Computed properties of Hg4TeSO8 (P2)

Hg4TeSO8 was built from Hg2SO4 (P2/c) by replacing 50% of the S by Te in an ordered pattern.

Method
We optimised the atoms and lattice with plane-wave r2SCAN+D3(BJ) in VASP, keeping the symmetry. We then ran the hybrid HSE06@PBE (GPAW) on the result. For comparison we relaxed it with rev-vdW-DF2 (VASP).

Computing times, on virtual CPUs of a shared Intel Xeon server
Method | k-points | One run
r2SCAN+D3(BJ) (VASP) | 4×5×3 | not given
r2SCAN+D3(BJ) (GPAW) | 4×5×3 | 7.6 min on 8 CPUs
rev-vdW-DF2 (VASP) | 4×5×3 | not given
r2SCAN (GPAW) | 4×5×3 | 9.5 min on 8 CPUs
HSE06@PBE (GPAW) | 2×3×2 | 4.6 min on 4 CPUs
One run is the wall time to compute the 14-atom cell from scratch, at fixed geometry with those k-points, plus any analysis of its bands, orbitals and charges, which differs between methods.

Spin-orbit coupling is left out of the properties listed below, though the crystal holds Hg and Te. The formation energy's elemental references include the S8 molecule.

Structure
data_Hg4TeSO8
_symmetry_space_group_name_H-M 'P2'
_symmetry_Int_Tables_number 3
_cell_length_a 6.419
_cell_length_b 4.566
_cell_length_c 8.526
_cell_angle_alpha 90
_cell_angle_beta 91.65
_cell_angle_gamma 90
loop_
_atom_site_label
_atom_site_fract_x
_atom_site_fract_y
_atom_site_fract_z
O1 0.5005 0.2545 0.1423
O2 0.5069 0.7926 0.3318
O3 0.6918 0.6226 0.0054
O4 0.2569 0.3368 0.489
Te1 0.5 0.5377 0.5
S1 0.5 0.4517 0
Hg1 0.1861 0.948 0.7432
Hg2 0.1978 0.0508 0.2129

Properties
Method | Band gap (eV) | Formation energy (eV/atom) | Volume per atom (Å³) | Harmonic-mean electron mass (m_e)
r2SCAN+D3(BJ) | 1.50 | −0.875 | 17.84 | 0.338
HSE06@PBE | 2.11 | n/a | n/a | n/a
rev-vdW-DF2 | 1.01 | −0.824 | 18.32 | 0.330

In r2SCAN+D3(BJ) the gap is indirect; the valence edge is mainly O p and Hg s.

Stability
At 0 K, the machine-learned potential MACE-MPA-0+D3(BJ) finds no imaginary vibration in a supercell of 56 atoms. Its r2SCAN+D3(BJ) energy of mixing from Hg2SO4 and Hg2TeO4 in the P2/c structure is +7 meV/atom.